Relaxed structures: In3GaP4

In In3GaP4, a fraction x of the In atoms was replaced by Al. Every composition used one cell of 8 atoms with 3 of these sites, and the atoms and the lattice relaxed.

AlIn2GaP4 (P-42m), relaxed in PBEsol (VASP):
{"group": "P-42m", "cell": {"a": 5.653, "c": 5.681}, "sites": [["Al", "1d", 0.5, 0.5, 0], ["Ga", "1a", 0, 0, 0], ["In", "2f", 0, 0.5, 0.5], ["P", "4n", 0.2498, 0.2498, 0.7715]]}

Al2InGaP4 (P-42m), relaxed in PBEsol (VASP):
{"group": "P-42m", "cell": {"a": 5.571, "c": 5.542}, "sites": [["Al", "2f", 0, 0.5, 0.5], ["Ga", "1a", 0, 0, 0], ["In", "1d", 0.5, 0.5, 0], ["P", "4n", 0.2394, 0.2394, 0.7396]]}
